TiMoNbIr (F-43m)

This crystal was modelled from TiTaNbIr (F-43m) by replacing Ta by Mo.

Method
The geometry is from r2SCAN (our DFT code, 500 eV cutoff) under symmetry constraints. Values from PBEsol (our DFT code) follow a separate relaxation.

Computing times, on virtual CPUs of a shared AMD EPYC server
Method | k-points | One run
r2SCAN (our DFT code) | 9×9×9 | 21 s on 1 CPU
PBEsol (our DFT code) | 9×9×9 | 15 s on 1 CPU
TASK (VASP) | 9×9×9 | not given
r2SCAN+SOC (VASP) | 9×9×9 | not given
HSE06 (our DFT code) | 7×7×7 | 67 s on 2 CPUs
HISS (our DFT code) | 7×7×7 | 73 s on 2 CPUs
One run is the wall time to compute the 4-atom cell from scratch, at fixed geometry with those k-points, plus any analysis of its bands, orbitals and charges, which differs between methods.

The plasma energy is the unscreened one, from the bands' slopes on the Fermi surface, which was sampled on a fine grid of its own, and not on the k-mesh. It is not the plasmon's energy, which is shifted by transitions between bands. Among metals that have been measured, Drude fits to optical data mostly come within 10% of such values for simple and noble metals. They are up to about 40% lower for transition metals and their compounds, and lower still for strongly correlated ones. Spin-orbit coupling can matter with Ir: in tests on metals with 5d elements, it lowered the plasma energy by 5% typically and 17% at most. The resistivity is only the part that phonons cause in a perfect, ordered crystal, by the Boltzmann equation with harmonic phonons and no thermal expansion. In tests, half of 74 compounds measured 1.1 to 2 times r2SCAN's value, or 1.2 to 2.1 times PBEsol's, in part from their defects. A quarter measured more, carbides often several times as much, and a few about a third less than was computed. Spin-orbit coupling is left out, and can matter with Ir: in tests with Ta, W, Re, Ir and Pt, leaving it out put the resistivity 4 to 36% low.

Structure
data_TiMoNbIr
_symmetry_space_group_name_H-M 'F-43m'
_symmetry_Int_Tables_number 216
_cell_length_a 6.3
_cell_length_b 6.3
_cell_length_c 6.3
_cell_angle_alpha 90
_cell_angle_beta 90
_cell_angle_gamma 90
loop_
_atom_site_label
_atom_site_fract_x
_atom_site_fract_y
_atom_site_fract_z
Ti1 0 0 0
Nb1 0.25 0.25 0.25
Mo1 0 0 0.5
Ir1 0.25 0.25 0.75

Stability
At 0 K, r2SCAN finds no imaginary vibration in a supercell of 256 atoms.

Properties
Formation energy (eV/atom): r2SCAN gives −0.375, PBEsol gives −0.348
Volume per atom (Å³): r2SCAN gives 15.63, PBEsol gives 15.32
Resistivity from phonons at 300 K (mean over directions), in μΩ cm: r2SCAN gives 32.7, PBEsol gives 36.1
Drude plasma energy (mean over directions), in eV: r2SCAN gives 3.41, PBEsol gives 3.57

It has no band gap in r2SCAN, and the states at the Fermi level are mainly Mo d, Nb d and Ir d. It has none in HSE06 or HISS either.